NbTi2Ni2Si3 (Pm)

This crystal was derived from HfTi2Ni2Si3 (Pm; itself made from TiSi by substitution) by replacing Hf by Nb.

PBEsol: plane-wave DFT (VASP), gave the structure
LAK: meta-GGA DFT (VASP), relaxed for itself

Computing times, on virtual CPUs of a shared server
Method | k-points | One run
PBEsol (VASP) | 9×11×6 | 2 min on 4 CPUs
LAK (VASP) | 9×11×6 | 4 min on 16 CPUs
One run is the wall time to compute the 8-atom cell from scratch, at fixed geometry with those k-points, plus any analysis of its bands, orbitals and charges, which differs between methods.

The density of states is a broadened average over interpolated bands, and can be 20% or more from the value at the Fermi level itself. The properties listed below are for a state with no moment on Ni.

Method | Formation energy (eV/atom) | Volume per atom (Å³) | Density of states at E_F (states/eV per atom)
PBEsol | −0.477 | 13.72 | 0.86
LAK | n/a | 14.37 | 0.78

It has no band gap in PBEsol, and the states at the Fermi level are mainly Ti d and Ni d. Local-orbital vdW-DF in the program SIESTA disagrees on the formation energy, giving −0.306 eV/atom. The machine-learned potential SevenNet-l3i5 has no result, as it relaxes the parent to another structure.

{"space_group": "Pm (No. 6)", "abc_angstrom": [4.449, 3.495, 7.076], "angles": [90, 93.94, 90], "sites": [["Si", "1b", 0.8128, 0.5, 0.4642], ["Si", "1a", 0.1634, 0, 0.5332], ["Si", "1b", 0.7995, 0.5, 0.0177], ["Ti", "1b", 0.3195, 0.5, 0.2924], ["Ti", "1a", 0.6597, 0, 0.7142], ["Ni", "1a", 0.8246, 0, 0.247], ["Ni", "1b", 0.1241, 0.5, 0.7382], ["Nb", "1a", 0.2964, 0, 0.9931]]}